Computed properties of HfTiSbP (P-6m2)

This crystal was derived from HfTiSbP (P63mc; itself made from Hf2SbP by substitution) by rearranging the Ti and Hf atoms into a pattern of space group P3m1.

Method
Structure relaxed by PBE in a DFT program. Relaxed separately: the machine-learned potential SevenNet-l3i5 and r2SCAN.

Computing times, on virtual CPUs of a shared Intel Xeon (Granite Rapids) server
Method | k-points | One run
PBE | 10×10×1 | 3.7 min on 1 CPU
r2SCAN | 10×10×1 | 3.2 min on 1 CPU
SevenNet-l3i5 | n/a | under 1 s on 1 CPU
One run is the wall time to compute the 16-atom cell from scratch, at fixed geometry with those k-points, plus any analysis of its bands, orbitals and charges, which differs between methods.

The density of states is a broadened average over interpolated bands, and can be 20% or more from the value at the Fermi level itself. The formation energy's elemental references include orthorhombic P. The k-mesh alone can make changes of about 3% in the density of states, so its trend here is hardly resolved.

Properties
Property | PBE | SevenNet-l3i5 | r2SCAN
Formation energy (eV/atom) | −0.949 | −0.969 | −1.054
Volume per atom (Å³) | 19.45 | 19.47 | 19.30
Bulk modulus (GPa) | n/a | 116 | n/a
Density of states within 0.4 eV of E_F (states/eV per atom) | 0.38 | n/a | 0.34

It has no band gap in PBE, and the states at the Fermi level are mainly Ti d and Hf d.

Stability
At 0 K, SevenNet-l3i5 finds no imaginary vibration in a supercell of 64 atoms. In PBE another ordering, of space group P63mc, lies 8 meV/atom lower.

Structure
The crystal is hexagonal (P-6m2). Its primitive cell in POSCAR format:
HfTiSbP
1.0
1.8652 -3.2305 0
-3.7303 0 0
0 0 -25.8196
P Ti Hf Sb
4 4 4 4
Direct
0 0 0.0056
0 0 0.4945
0 0 0.2444
0 0 0.7555
0.6667 0.3333 0.0532
0.3333 0.6667 0.2922
0.6667 0.3333 0.1968
0.3333 0.6667 0.9578
0.6667 0.3333 0.5481
0.3333 0.6667 0.8092
0.6667 0.3333 0.7019
0.3333 0.6667 0.4408
0.3333 0.6667 0.125
0.3333 0.6667 0.625
0.6667 0.3333 0.3632
0.6667 0.3333 0.8868